Relaxed structures: HfCoNiSi3

Biaxial strain was applied to HfCoNiSi3 in the (0001) plane. Positive strain is tensile. Indices refer to the conventional cell of the ordered crystal (R3m). The atoms and the rest of the lattice relaxed, so that the only stress is the imposed one.

HfCoNiSi3 (R3m), relaxed in LDA (VASP):
{"group": "R3m", "cell": {"a": 3.834, "c": 19.836}, "sites": [["Co", "3a", 0, 0, 0.9962], ["Hf", "3a", 0, 0, 0.123], ["Ni", "3a", 0, 0, 0.5096], ["Si", "3a", 0, 0, 0.3671], ["Si", "3a", 0, 0, 0.6248], ["Si", "3a", 0, 0, 0.8793]]}

HfCoNiSi3 (R3m), relaxed in TM (VASP):
{"group": "R3m", "cell": {"a": 3.847, "c": 19.981}, "sites": [["Co", "3a", 0, 0, 0.0041], ["Hf", "3a", 0, 0, 0.8774], ["Ni", "3a", 0, 0, 0.4898], ["Si", "3a", 0, 0, 0.1202], ["Si", "3a", 0, 0, 0.3752], ["Si", "3a", 0, 0, 0.6334]]}

HfCoNiSi3 (R3m), -1% biaxial strain in the (0001) plane, relaxed in r2SCAN (our DFT code):
{"group": "R3m", "cell": {"a": 3.825, "c": 20.27}, "sites": [["Co", "3a", 0, 0, 0.9959], ["Hf", "3a", 0, 0, 0.1227], ["Ni", "3a", 0, 0, 0.5112], ["Si", "3a", 0, 0, 0.3656], ["Si", "3a", 0, 0, 0.6239], ["Si", "3a", 0, 0, 0.8807]]}

HfCoNiSi3 (R3m), -1% biaxial strain in the (0001) plane, relaxed in PBEsol (our DFT code):
{"group": "R3m", "cell": {"a": 3.819, "c": 20.195}, "sites": [["Co", "3a", 0, 0, 0.9959], ["Hf", "3a", 0, 0, 0.1225], ["Ni", "3a", 0, 0, 0.5106], ["Si", "3a", 0, 0, 0.3665], ["Si", "3a", 0, 0, 0.6239], ["Si", "3a", 0, 0, 0.8805]]}

HfCoNiSi3 (R3m), -1% biaxial strain in the (0001) plane, relaxed in LDA (VASP):
{"group": "R3m", "cell": {"a": 3.796, "c": 20.032}, "sites": [["Co", "3a", 0, 0, 0.9962], ["Hf", "3a", 0, 0, 0.1227], ["Ni", "3a", 0, 0, 0.5099], ["Si", "3a", 0, 0, 0.367], ["Si", "3a", 0, 0, 0.6238], ["Si", "3a", 0, 0, 0.8804]]}

HfCoNiSi3 (R3m), -1% biaxial strain in the (0001) plane, relaxed in TM (VASP):
{"group": "R3m", "cell": {"a": 3.809, "c": 20.182}, "sites": [["Co", "3a", 0, 0, 0.996], ["Hf", "3a", 0, 0, 0.1223], ["Ni", "3a", 0, 0, 0.5104], ["Si", "3a", 0, 0, 0.3666], ["Si", "3a", 0, 0, 0.6237], ["Si", "3a", 0, 0, 0.881]]}

HfCoNiSi3 (R3m), -1% biaxial strain in the (0001) plane, relaxed in HSE06 (our DFT code):
{"group": "R3m", "cell": {"a": 3.816, "c": 20.274}, "sites": [["Co", "3a", 0, 0, 0.0041], ["Hf", "3a", 0, 0, 0.8774], ["Ni", "3a", 0, 0, 0.4891], ["Si", "3a", 0, 0, 0.1185], ["Si", "3a", 0, 0, 0.3771], ["Si", "3a", 0, 0, 0.6338]]}

HfCoNiSi3 (R3m), -0.5% biaxial strain in the (0001) plane, relaxed in r2SCAN (our DFT code):
{"group": "R3m", "cell": {"a": 3.845, "c": 20.176}, "sites": [["Co", "3a", 0, 0, 0.9959], ["Hf", "3a", 0, 0, 0.1228], ["Ni", "3a", 0, 0, 0.5111], ["Si", "3a", 0, 0, 0.3657], ["Si", "3a", 0, 0, 0.6243], ["Si", "3a", 0, 0, 0.8802]]}

HfCoNiSi3 (R3m), -0.5% biaxial strain in the (0001) plane, relaxed in PBEsol (our DFT code):
{"group": "R3m", "cell": {"a": 3.838, "c": 20.096}, "sites": [["Co", "3a", 0, 0, 0.9959], ["Hf", "3a", 0, 0, 0.1227], ["Ni", "3a", 0, 0, 0.5105], ["Si", "3a", 0, 0, 0.3665], ["Si", "3a", 0, 0, 0.6244], ["Si", "3a", 0, 0, 0.88]]}

HfCoNiSi3 (R3m), -0.5% biaxial strain in the (0001) plane, relaxed in LDA (VASP):
{"group": "R3m", "cell": {"a": 3.815, "c": 19.929}, "sites": [["Co", "3a", 0, 0, 0.9962], ["Hf", "3a", 0, 0, 0.1228], ["Ni", "3a", 0, 0, 0.5098], ["Si", "3a", 0, 0, 0.367], ["Si", "3a", 0, 0, 0.6243], ["Si", "3a", 0, 0, 0.8799]]}

HfCoNiSi3 (R3m), -0.5% biaxial strain in the (0001) plane, relaxed in TM (VASP):
{"group": "R3m", "cell": {"a": 3.828, "c": 20.079}, "sites": [["Co", "3a", 0, 0, 0.9959], ["Hf", "3a", 0, 0, 0.1225], ["Ni", "3a", 0, 0, 0.5104], ["Si", "3a", 0, 0, 0.3666], ["Si", "3a", 0, 0, 0.6243], ["Si", "3a", 0, 0, 0.8804]]}

HfCoNiSi3 (R3m), -0.5% biaxial strain in the (0001) plane, relaxed in HSE06 (our DFT code):
{"group": "R3m", "cell": {"a": 3.835, "c": 20.182}, "sites": [["Co", "3a", 0, 0, 0.9959], ["Hf", "3a", 0, 0, 0.1228], ["Ni", "3a", 0, 0, 0.5108], ["Si", "3a", 0, 0, 0.3662], ["Si", "3a", 0, 0, 0.6234], ["Si", "3a", 0, 0, 0.8809]]}

HfCoNiSi3 (R3m), +0.5% biaxial strain in the (0001) plane, relaxed in PBEsol (our DFT code):
{"group": "R3m", "cell": {"a": 3.877, "c": 19.909}, "sites": [["Co", "3a", 0, 0, 0.0041], ["Hf", "3a", 0, 0, 0.877], ["Ni", "3a", 0, 0, 0.4899], ["Si", "3a", 0, 0, 0.1211], ["Si", "3a", 0, 0, 0.3747], ["Si", "3a", 0, 0, 0.6333]]}

HfCoNiSi3 (R3m), +0.5% biaxial strain in the (0001) plane, relaxed in LDA (VASP):
{"group": "R3m", "cell": {"a": 3.853, "c": 19.74}, "sites": [["Co", "3a", 0, 0, 0.0038], ["Hf", "3a", 0, 0, 0.8769], ["Ni", "3a", 0, 0, 0.4905], ["Si", "3a", 0, 0, 0.1212], ["Si", "3a", 0, 0, 0.3748], ["Si", "3a", 0, 0, 0.6328]]}

HfCoNiSi3 (R3m), +0.5% biaxial strain in the (0001) plane, relaxed in TM (VASP):
{"group": "R3m", "cell": {"a": 3.866, "c": 19.885}, "sites": [["Co", "3a", 0, 0, 0.9959], ["Hf", "3a", 0, 0, 0.1228], ["Ni", "3a", 0, 0, 0.51], ["Si", "3a", 0, 0, 0.3667], ["Si", "3a", 0, 0, 0.6252], ["Si", "3a", 0, 0, 0.8793]]}

HfCoNiSi3 (R3m), +0.5% biaxial strain in the (0001) plane, relaxed in HSE06 (our DFT code):
{"group": "R3m", "cell": {"a": 3.874, "c": 20.009}, "sites": [["Co", "3a", 0, 0, 0.9959], ["Hf", "3a", 0, 0, 0.1231], ["Ni", "3a", 0, 0, 0.5106], ["Si", "3a", 0, 0, 0.3663], ["Si", "3a", 0, 0, 0.6243], ["Si", "3a", 0, 0, 0.8799]]}

HfCoNiSi3 (R3m), +1% biaxial strain in the (0001) plane, relaxed in PBEsol (our DFT code):
{"group": "R3m", "cell": {"a": 3.896, "c": 19.819}, "sites": [["Co", "3a", 0, 0, 0.9959], ["Hf", "3a", 0, 0, 0.1232], ["Ni", "3a", 0, 0, 0.5099], ["Si", "3a", 0, 0, 0.3668], ["Si", "3a", 0, 0, 0.6257], ["Si", "3a", 0, 0, 0.8784]]}

HfCoNiSi3 (R3m), +1% biaxial strain in the (0001) plane, relaxed in LDA (VASP):
{"group": "R3m", "cell": {"a": 3.872, "c": 19.649}, "sites": [["Co", "3a", 0, 0, 0.9962], ["Hf", "3a", 0, 0, 0.1233], ["Ni", "3a", 0, 0, 0.5093], ["Si", "3a", 0, 0, 0.3673], ["Si", "3a", 0, 0, 0.6257], ["Si", "3a", 0, 0, 0.8783]]}

HfCoNiSi3 (R3m), +1% biaxial strain in the (0001) plane, relaxed in TM (VASP):
{"group": "R3m", "cell": {"a": 3.886, "c": 19.796}, "sites": [["Co", "3a", 0, 0, 0.0041], ["Hf", "3a", 0, 0, 0.877], ["Ni", "3a", 0, 0, 0.4901], ["Si", "3a", 0, 0, 0.1212], ["Si", "3a", 0, 0, 0.3743], ["Si", "3a", 0, 0, 0.6332]]}

HfCoNiSi3 (R3m), +1% biaxial strain in the (0001) plane, relaxed in HSE06 (our DFT code):
{"group": "R3m", "cell": {"a": 3.893, "c": 19.927}, "sites": [["Co", "3a", 0, 0, 0.9958], ["Hf", "3a", 0, 0, 0.1233], ["Ni", "3a", 0, 0, 0.5104], ["Si", "3a", 0, 0, 0.3664], ["Si", "3a", 0, 0, 0.6246], ["Si", "3a", 0, 0, 0.8794]]}

HfCoNiSi3 (R3m), +1% biaxial strain in the (0001) plane, other dimensions held, relaxed in r2SCAN (our DFT code):
{"group": "R3m", "cell": {"a": 3.903, "c": 20.086}, "sites": [["Co", "3a", 0, 0, 0.0042], ["Hf", "3a", 0, 0, 0.8768], ["Ni", "3a", 0, 0, 0.4891], ["Si", "3a", 0, 0, 0.121], ["Si", "3a", 0, 0, 0.3748], ["Si", "3a", 0, 0, 0.6342]]}

HfCoNiSi3 (R3m), +1% biaxial strain in the (0001) plane, other dimensions held, relaxed in PBEsol (our DFT code):
{"group": "R3m", "cell": {"a": 3.896, "c": 20.001}, "sites": [["Co", "3a", 0, 0, 0.9959], ["Hf", "3a", 0, 0, 0.1231], ["Ni", "3a", 0, 0, 0.5103], ["Si", "3a", 0, 0, 0.3666], ["Si", "3a", 0, 0, 0.6254], ["Si", "3a", 0, 0, 0.8788]]}

HfCoNiSi3 (R3m), +1% biaxial strain in the (0001) plane, other dimensions held, relaxed in LDA (VASP):
{"group": "R3m", "cell": {"a": 3.872, "c": 19.835}, "sites": [["Co", "3a", 0, 0, 0.9962], ["Hf", "3a", 0, 0, 0.1232], ["Ni", "3a", 0, 0, 0.5096], ["Si", "3a", 0, 0, 0.3672], ["Si", "3a", 0, 0, 0.6252], ["Si", "3a", 0, 0, 0.8786]]}

HfCoNiSi3 (R3m), +1% biaxial strain in the (0001) plane, other dimensions held, relaxed in TM (VASP):
{"group": "R3m", "cell": {"a": 3.886, "c": 19.985}, "sites": [["Co", "3a", 0, 0, 0.0041], ["Hf", "3a", 0, 0, 0.8771], ["Ni", "3a", 0, 0, 0.4898], ["Si", "3a", 0, 0, 0.1208], ["Si", "3a", 0, 0, 0.3748], ["Si", "3a", 0, 0, 0.6333]]}

HfCoNiSi3 (R3m), +1% biaxial strain in the (0001) plane, other dimensions held, relaxed in HSE06 (our DFT code):
{"group": "R3m", "cell": {"a": 3.893, "c": 20.091}, "sites": [["Co", "3a", 0, 0, 0.9958], ["Hf", "3a", 0, 0, 0.1232], ["Ni", "3a", 0, 0, 0.5107], ["Si", "3a", 0, 0, 0.3663], ["Si", "3a", 0, 0, 0.6243], ["Si", "3a", 0, 0, 0.8797]]}
